Relaxed structures: N

In pure N, every N atom was replaced by P or As. Each began in the structure of N, and the atoms and the lattice relaxed within its symmetry.

N (P42/mnm), relaxed in rev-vdW-DF2 (Quantum ESPRESSO):
{"group": "P4_2/mnm", "cell": {"a": 4.031, "c": 5.264}, "sites": [["N", "4f", 0.0969, 0.0969, 0]]}

N (P42/mnm), relaxed in vdW-DF3-opt1 (Quantum ESPRESSO):
{"group": "P4_2/mnm", "cell": {"a": 3.867, "c": 5.105}, "sites": [["N", "4f", 0.1013, 0.1013, 0]]}

N (P42/mnm), relaxed in vdW-DF-C09 (SIESTA):
{"group": "P4_2/mnm", "cell": {"a": 3.806, "c": 4.925}, "sites": [["N", "4f", 0.1055, 0.1055, 0]]}

P (P42/mnm), unstable to distortion according to a learned potential, relaxed in rev-vdW-DF2 (Quantum ESPRESSO):
{"group": "P4_2/mnm", "cell": {"a": 3.536, "c": 5.725}, "sites": [["P", "4f", 0.2096, 0.2096, 0]]}

P (P42/mnm), unstable to distortion according to a learned potential, relaxed in vdW-DF3-opt1 (Quantum ESPRESSO):
{"group": "P4_2/mnm", "cell": {"a": 3.5, "c": 5.673}, "sites": [["P", "4f", 0.2122, 0.2122, 0]]}

P (P42/mnm), unstable to distortion according to a learned potential, relaxed in vdW-DF-C09 (SIESTA):
{"group": "P4_2/mnm", "cell": {"a": 3.506, "c": 5.609}, "sites": [["P", "4f", 0.2148, 0.2148, 0]]}
